Magnetic moments of CdMn2P2O10 (Fddd)

The starting structure is that of CdV2P2O10 (Fdd2), with V replaced by Mn.

Method
VASP relaxed the atoms and the lattice in PBE+U, with PBE PAW potentials (O, P, Mn_pv, Cd), a 520 eV cutoff, Gaussian smearing of 0.05 eV, U = 3.9 eV on Mn d and 4×4×4 k-points along the computed cell's own vectors. r2SCAN was run once at that geometry, with no U, from the same starting spins. The spins are collinear and spin–orbit coupling is left out, so no moment has an orbital part. An atom's moment is the part within a sphere round it, so the atoms' moments needn't add up to the cell's. In a test, such moments on V to Ni lay typically 0.2 to 0.4 μB from measured ordered moments. In a test, a search of spin orders like the one below ended with antiparallel spins for three in four known antiferromagnets, and with parallel ones for seven in eight ferromagnets.

Computing times, on virtual CPUs of a shared Intel Xeon server
Method | k-points | Work | Runs | Total CPU time
PBE+U (VASP) | 4×4×4 | 1 cell of 30 atoms, relaxed | 5 | 5 h
r2SCAN (VASP) | 4×4×4 | 1 cell of 30 atoms, fixed geometry | 1 | 96 min
A total includes any relaxation, mostly from another method's geometry, and further runs for band edges, spin states, other properties or references, whose cells and meshes can differ.

In a metal, r2SCAN tends to overstate moments. The PBE+U formation energy is against the pure elements, each relaxed by the same method but with no U on Mn. It includes the fitted corrections of Wang et al. (2021) that the Materials Project uses: −0.687 eV for each O and −1.668 eV for each Mn. In a test on known compounds, such values lay typically 0.05 eV per atom from measured enthalpies, and over 0.18 in one case of ten. It doesn't show whether the crystal is stable against other compounds.

Structure
The crystal is orthorhombic (Fddd). Its 30-atom cell in fractional coordinates:
a, b, c = 8.975, 6.774, 10.004 Å; α, β, γ = 61.14°, 41.38°, 77.48°
O 0.5985 0.3447 0.8739
O 0.6379 0.8917 0.3897
O 0.1693 0.8603 0.3583
O 0.3244 0.0018 0.9781
O 0.9645 0.6821 0.338
O 0.2719 0.5543 0.9256
O 0.661 0.8255 0.6745
O 0.3761 0.0671 0.6515
O 0.8255 0.661 0.839
O 0.0018 0.3244 0.6957
O 0.5543 0.2719 0.2482
O 0.5755 0.411 0.589
O 0.3447 0.5985 0.1829
O 0.0671 0.3761 0.9053
O 0.2346 0.912 0.5679
O 0.411 0.5755 0.4245
O 0.8917 0.6379 0.0807
O 0.6821 0.9645 0.0154
O 0.8603 0.1693 0.6121
O 0.912 0.2346 0.2855
P 0.7856 0.2008 0.7992
P 0.0356 0.4508 0.0492
P 0.2008 0.7856 0.2144
P 0.4508 0.0356 0.4644
Mn 0.6182 0.1182 0.6318
Mn 0.6182 0.6182 0.1318
Mn 0.1182 0.6182 0.6318
Mn 0.6182 0.6182 0.6318
Cd 0.9932 0.9932 0.0068
Cd 0.2432 0.2432 0.2568

Spin moments in μB, in the same order of atoms:
PBE+U: −0.05 −0.05 −0.05 −0.06 −0.06 −0.06 −0.41 −0.05 −0.41 −0.06 −0.06 −0.41 −0.05 −0.05 −0.06 −0.41 −0.05 −0.06 −0.05 −0.06 0.01 0.01 0.01 0.01 3.62 3.62 3.62 3.62 0.00 0.00
r2SCAN: −0.03 −0.03 −0.03 −0.02 −0.02 −0.02 −0.19 −0.03 −0.19 −0.02 −0.02 −0.19 −0.03 −0.03 −0.02 −0.19 −0.03 −0.02 −0.03 −0.02 0.01 0.01 0.01 0.01 3.22 3.22 3.22 3.22 0.00 0.00

Results
Net spin moment of the 30-atom cell: PBE+U gives 12.00 μB, r2SCAN gives 12.00 μB
Formation energy: PBE+U gives −2.120 eV/atom
Volume: PBE+U gives 11.36 Å³ per atom

In PBE+U the state given has antiparallel spins that don't cancel, and no gap or one of under 0.1 eV. Its spins started with sizes of 5 μB on Mn. The crystal was first relaxed from a start with parallel spins, and two other patterns of signs were then tried at that geometry. The first state is the one given. The nearest other had antiparallel spins that cancel, and lay 63 meV per atom of Mn above it. An order that wasn't tried may lie lower. The relaxation kept the symmetry of the atoms and their starting spins. Any distortions of under 0.02 Å were then averaged out. The crystal started in the space group Fdd2 and ended in Fddd.